Relaxed structures: MgGa2S3Se

In MgGa2S3Se, every S atom was replaced by O or Te. Each began in the structure of MgGa2S3Se, and the atoms and the lattice relaxed within its symmetry.

MgGa2O3Se (P1), relaxed in PBEsol (our DFT code):
7
Lattice="4.661 -0.1542 0.1152 -0.2315 5.1414 0.1838 -2.0787 -2.2417 4.3555" pbc="T T T"
Mg 0.128 -0.119 0.279
O 0.851 1.555 1.095
O 3.353 3.411 1.231
Ga -0.193 2.586 2.247
Se 1.448 -0.888 3.014
O -0.957 1.703 3.672
Ga 0.012 0.324 4.492

MgGa2O3Se (P1), relaxed in MS-PBEl (VASP):
7
Lattice="4.7409 -0.1538 0.1189 -0.2345 5.1622 0.1925 -2.1117 -2.2446 4.3809" pbc="T T T"
Ga 2.123 2.581 0.166
Mg 0.131 -0.12 0.259
O 0.853 1.574 1.094
O 3.43 3.412 1.232
Ga -0.187 2.603 2.267
Se 1.442 -0.897 3.055
O -0.948 1.723 3.703

MgGa2Te3Se (P1), relaxed in r2SCAN (our DFT code):
7
Lattice="6.1544 0.1094 -0.0368 0.0095 6.082 -0.1038 -3.0733 -3.096 5.8474" pbc="T T T"
Te 4.468 4.667 1.45
Te 1.66 1.558 1.503
Ga 0.044 3.125 2.859
Te -1.486 1.406 4.148
Se 1.42 -1.411 4.255
Mg 2.96 -2.9 5.72
Ga 0.032 -0.044 5.734

MgGa2Te3Se (P1), relaxed in MS-PBEl (VASP):
7
Lattice="6.2164 0.1149 -0.0444 0.0137 6.1563 -0.1108 -3.1131 -3.1417 5.9003" pbc="T T T"
Te 4.519 4.716 1.443
Te 1.675 1.607 1.506
Ga 0.026 3.155 2.873
Te -1.49 1.425 4.181
Se 1.413 -1.454 4.303
Mg 2.992 -2.94 5.778
Ga 0.028 -0.05 5.771

MgGa2Te3Se (P1), relaxed in LDA (CP2K):
7
Lattice="6.0088 0.1039 -0.0275 0.0063 5.9356 -0.0909 -2.9909 -3.0088 5.7748" pbc="T T T"
Te 1.67 1.463 1.539
Te 4.296 4.605 1.498
Ga 0.048 3.061 2.83
Te -1.491 1.329 4.067
Se 1.449 -1.307 4.151
Mg 2.899 -2.821 5.661
Ga 0.046 -0.038 5.675
